Relaxed structures: CdIn2Se4

Biaxial strain was applied to CdIn2Se4 in the (001) plane. Positive strain is tensile. Indices refer to the conventional cell of the ordered crystal (I-42m). The atoms and the rest of the lattice relaxed, so that the only stress is the imposed one.

CdIn2Se4 (I-42m), relaxed in PBEsol (VASP):
{"group": "I-42m", "cell": {"a": 5.772, "c": 11.769}, "sites": [["Cd", "2b", 0, 0, 0.5], ["In", "4d", 0, 0.5, 0.25], ["Se", "8i", 0.2196, 0.2196, 0.1136]]}

CdIn2Se4 (I-42m), -2.4% biaxial strain in the (001) plane, relaxed in PBEsol (VASP):
{"group": "I-42m", "cell": {"a": 5.633, "c": 12.086}, "sites": [["Cd", "2b", 0, 0, 0.5], ["In", "4d", 0, 0.5, 0.25], ["Se", "8i", 0.2169, 0.2169, 0.1141]]}

CdIn2Se4 (I-42m), -1.2% biaxial strain in the (001) plane, relaxed in PBEsol (VASP):
{"group": "I-42m", "cell": {"a": 5.702, "c": 11.928}, "sites": [["Cd", "2b", 0, 0, 0.5], ["In", "4d", 0, 0.5, 0.25], ["Se", "8i", 0.2182, 0.2182, 0.1138]]}

CdIn2Se4 (I-42m), +1.2% biaxial strain in the (001) plane, relaxed in PBEsol (VASP):
{"group": "I-42m", "cell": {"a": 5.841, "c": 11.608}, "sites": [["Cd", "2b", 0, 0, 0.5], ["In", "4d", 0, 0.5, 0.25], ["Se", "8i", 0.2211, 0.2211, 0.1133]]}

CdIn2Se4 (I-42m), +2.4% biaxial strain in the (001) plane, relaxed in PBEsol (VASP):
{"group": "I-42m", "cell": {"a": 5.91, "c": 11.443}, "sites": [["Cd", "2b", 0, 0, 0.5], ["In", "4d", 0, 0.5, 0.25], ["Se", "8i", 0.2227, 0.2227, 0.1131]]}

CdIn2Se4 (I-42m), +2.4% biaxial strain in the (001) plane, other dimensions held, relaxed in PBEsol (VASP):
{"group": "I-42m", "cell": {"a": 5.91, "c": 11.77}, "sites": [["Cd", "2b", 0, 0, 0.5], ["In", "4d", 0, 0.5, 0.25], ["Se", "8i", 0.2258, 0.2258, 0.1157]]}
